Computed properties of Sr3MnFeO7 (I4mm)

The starting structure is Materials Project mp-1218478.

The geometry is from r2SCAN (our DFT code, 500 eV cutoff) under symmetry constraints. Values from the hybrid HSE06 (our DFT code) and PBEsol (our DFT code) follow a separate relaxation.

Computing times, on virtual CPUs of a shared AMD EPYC server
Method | k-points | One run
r2SCAN (our DFT code) | 8×8×8 | 3 min on 1 CPU
PBEsol (our DFT code) | 8×8×8 | 1.7 min on 1 CPU
r2SCAN (our DFT code, second run) | 8×8×8 | 92 s on 1 CPU
HSE06 (our DFT code) | 8×8×8 | 66 s on 16 CPUs
HSE06 (VASP) | 4×4×4 | not given
PBEsol+DMFT (w2dynamics) | 10×10×10 | not given
One run is the wall time to compute the 12-atom cell from scratch, at fixed geometry with those k-points, plus any analysis of its bands, orbitals and charges, which differs between methods. DMFT's k-points and times are for primitive cells, which can have fewer atoms, and one run covers its bands and all the iterations of its loop.

r2SCAN tends to overstate a metal's moments. The formation energy's elemental references include antiferromagnetic fcc Mn. HSE06 tends to make a metal's bands too wide and its moments too large, so a GGA is often nearer to measurement. Bulk Sr3MnFeO7 was computed with parallel spins. At its relaxed geometry under PBEsol, the lower of two antiparallel starts ends within 15 meV per magnetic atom, so the true order is left open.

data_Sr3MnFeO7
_symmetry_space_group_name_H-M 'I4mm'
_symmetry_Int_Tables_number 107
_cell_length_a 3.826
_cell_length_b 3.826
_cell_length_c 19.954
_cell_angle_alpha 90
_cell_angle_beta 90
_cell_angle_gamma 90
loop_
_atom_site_label
_atom_site_fract_x
_atom_site_fract_y
_atom_site_fract_z
O1 0 0 0.509
O2 0 0 0.3156
O3 0 0 0.1259
O4 0 0.5 0.4122
O5 0 0.5 0.2212
Mn1 0 0 0.4148
Fe1 0 0 0.2212
Sr1 0 0 0.9997
Sr2 0 0 0.8175
Sr3 0 0 0.6346

Formation energy (eV/atom): r2SCAN gives −2.565, HSE06 gives −2.285, PBEsol gives −2.359
Spin moment per atom (μB): r2SCAN gives 0.56, HSE06 gives 0.58, PBEsol gives 0.55
Volume per atom (Å³): r2SCAN gives 12.17, HSE06 gives 12.19, PBEsol gives 11.92
Bulk modulus (GPa): r2SCAN gives 144, PBEsol gives 132

It has no band gap in r2SCAN, and the states at the Fermi level are mainly O p and Fe d. It has none in HSE06 either. Dynamical mean-field theory (PBEsol+DMFT in w2dynamics; U = 7.2 eV and J = 0.82 eV on Fe d; U = 6.8 eV and J = 0.76 eV on Mn d; a static U of 8 eV on O p) describes the paramagnet at 600 K. Such results depend on U and J, and some true Mott insulators stay metals. The paramagnet is a bad metal, in which d electrons of Mn and Fe scatter too strongly to form quasiparticles, so it has no mass enhancement. It has unscreened d moments of up to 3.5 μB.

At 0 K, PBEsol finds no imaginary vibration at the zone centre.